Relaxed structures: AgInSe2

Biaxial strain was applied to AgInSe2 in the (110) plane. Positive strain is tensile. The atoms and the rest of the lattice relaxed, so that the only stress is the imposed one.

AgInSe2 (I-42d), relaxed in optPBE-vdW (VASP):
{"group": "I-42d", "cell": {"a": 6.236, "c": 12.084}, "sites": [["Ag", "4a", 0, 0, 0], ["In", "4b", 0, 0, 0.5], ["Se", "8d", 0.2456, 0.75, 0.625]]}

AgInSe2 (I-42d), relaxed in AM05 (VASP):
{"group": "I-42d", "cell": {"a": 6.086, "c": 11.924}, "sites": [["Ag", "4a", 0, 0, 0], ["In", "4b", 0, 0, 0.5], ["Se", "8d", 0.2493, 0.75, 0.625]]}

AgInSe2 (I-42d), relaxed in r2SCANh (our DFT code):
{"group": "I-42d", "cell": {"a": 6.15, "c": 11.83}, "sites": [["Ag", "4a", 0, 0, 0], ["In", "4b", 0, 0, 0.5], ["Se", "8d", 0.2413, 0.25, 0.625]]}

AgInSe2 (I-42d), +0.5% biaxial strain in the (110) plane, relaxed in AM05 (VASP):
{"group": "Fdd2", "cell": {"a": 8.565, "b": 8.65, "c": 11.984}, "sites": [["Ag", "8a", 0, 0, 0.0007], ["In", "8a", 0, 0, 0.5003], ["Se", "16b", 0.0002, 0.2494, 0.6245]]}

AgInSe2 (I-42d), +0.5% biaxial strain in the (110) plane, relaxed in r2SCANh (our DFT code):
{"group": "Fdd2", "cell": {"a": 8.652, "b": 8.741, "c": 11.889}, "sites": [["Ag", "8a", 0, 0, 0.0011], ["In", "8a", 0, 0, 0.5001], ["Se", "16b", 0.0041, 0.2452, 0.6244]]}

AgInSe2 (I-42d), +1% biaxial strain in the (110) plane, relaxed in AM05 (VASP):
{"group": "Fdd2", "cell": {"a": 8.524, "b": 8.694, "c": 12.044}, "sites": [["Ag", "8a", 0, 0, 0.0015], ["In", "8a", 0, 0, 0.5006], ["Se", "16b", 0.0001, 0.2492, 0.624]]}

AgInSe2 (I-42d), +1% biaxial strain in the (110) plane, relaxed in r2SCANh (our DFT code):
{"group": "Fdd2", "cell": {"a": 8.608, "b": 8.785, "c": 11.948}, "sites": [["Ag", "8a", 0, 0, 0.0021], ["In", "8a", 0, 0, 0.5003], ["Se", "16b", 0.0038, 0.2448, 0.6238]]}

AgInSe2 (I-42d), +1.5% biaxial strain in the (110) plane, relaxed in HSE06 (our DFT code):
{"group": "Fdd2", "cell": {"a": 8.601, "b": 8.855, "c": 12.07}, "sites": [["Ag", "8a", 0, 0, 0.0023], ["In", "8a", 0, 0, 0.5008], ["Se", "16b", 0.0045, 0.244, 0.6235]]}

AgInSe2 (I-42d), +1.5% biaxial strain in the (110) plane, relaxed in PBEsol (our DFT code):
{"group": "Fdd2", "cell": {"a": 8.44, "b": 8.703, "c": 12.056}, "sites": [["Ag", "8a", 0, 0, 0.0027], ["In", "8a", 0, 0, 0.5007], ["Se", "16b", 0.0008, 0.2507, 0.1233]]}

AgInSe2 (I-42d), +1.5% biaxial strain in the (110) plane, relaxed in r2SCAN (our DFT code):
{"group": "Fdd2", "cell": {"a": 8.563, "b": 8.829, "c": 12.052}, "sites": [["Ag", "8a", 0, 0, 0.9969], ["In", "8a", 0, 0, 0.4995], ["Se", "16b", 0.0027, 0.2546, 0.8768]]}

AgInSe2 (I-42d), +1.5% biaxial strain in the (110) plane, relaxed in optPBE-vdW (VASP):
{"group": "Fdd2", "cell": {"a": 8.683, "b": 8.949, "c": 12.268}, "sites": [["Ag", "8a", 0, 0, 0.9971], ["In", "8a", 0, 0, 0.4995], ["Se", "16b", 0.0014, 0.2532, 0.8767]]}

AgInSe2 (I-42d), +1.5% biaxial strain in the (110) plane, relaxed in AM05 (VASP):
{"group": "Fdd2", "cell": {"a": 8.484, "b": 8.737, "c": 12.104}, "sites": [["Ag", "8a", 0, 0, 0.0022], ["In", "8a", 0, 0, 0.5009], ["Se", "16b", 0.0001, 0.2511, 0.1235]]}

AgInSe2 (I-42d), +1.5% biaxial strain in the (110) plane, relaxed in r2SCANh (our DFT code):
{"group": "Fdd2", "cell": {"a": 8.564, "b": 8.828, "c": 12.007}, "sites": [["Ag", "8a", 0, 0, 0.0031], ["In", "8a", 0, 0, 0.5005], ["Se", "16b", 0.0036, 0.2444, 0.6232]]}

AgInSe2 (I-42d), +1.5% biaxial strain in the (110) plane, relaxed in LDA (SIESTA):
{"group": "Fdd2", "cell": {"a": 8.416, "b": 8.689, "c": 12.054}, "sites": [["Ag", "8a", 0, 0, 0.0031], ["In", "8a", 0, 0, 0.5006], ["Se", "16b", 0.0011, 0.2508, 0.1232]]}

AgInSe2 (I-42d), +1.5% biaxial strain in the (110) plane, other dimensions held, relaxed in HSE06 (our DFT code):
{"group": "Fdd2", "cell": {"a": 8.724, "b": 8.855, "c": 12.07}, "sites": [["Ag", "8a", 0, 0, 0.0011], ["In", "8a", 0, 0, 0.5004], ["Se", "16b", 0.0054, 0.2438, 0.6243]]}

AgInSe2 (I-42d), +1.5% biaxial strain in the (110) plane, other dimensions held, relaxed in PBEsol (our DFT code):
{"group": "Fdd2", "cell": {"a": 8.574, "b": 8.703, "c": 12.056}, "sites": [["Ag", "8a", 0, 0, 0.0011], ["In", "8a", 0, 0, 0.5005], ["Se", "16b", 0.0001, 0.2494, 0.6242]]}

AgInSe2 (I-42d), +1.5% biaxial strain in the (110) plane, other dimensions held, relaxed in r2SCAN (our DFT code):
{"group": "Fdd2", "cell": {"a": 8.699, "b": 8.829, "c": 12.052}, "sites": [["Ag", "8a", 0, 0, 0.9986], ["In", "8a", 0, 0, 0.4998], ["Se", "16b", 0.0037, 0.2547, 0.8758]]}

AgInSe2 (I-42d), +1.5% biaxial strain in the (110) plane, other dimensions held, relaxed in AM05 (VASP):
{"group": "Fdd2", "cell": {"a": 8.607, "b": 8.737, "c": 12.104}, "sites": [["Ag", "8a", 0, 0, 0.0009], ["In", "8a", 0, 0, 0.5005], ["Se", "16b", 0.0007, 0.2488, 0.6243]]}

AgInSe2 (I-42d), +1.5% biaxial strain in the (110) plane, other dimensions held, relaxed in r2SCANh (our DFT code):
{"group": "Fdd2", "cell": {"a": 8.698, "b": 8.828, "c": 12.007}, "sites": [["Ag", "8a", 0, 0, 0.0014], ["In", "8a", 0, 0, 0.5003], ["Se", "16b", 0.0047, 0.2443, 0.6242]]}
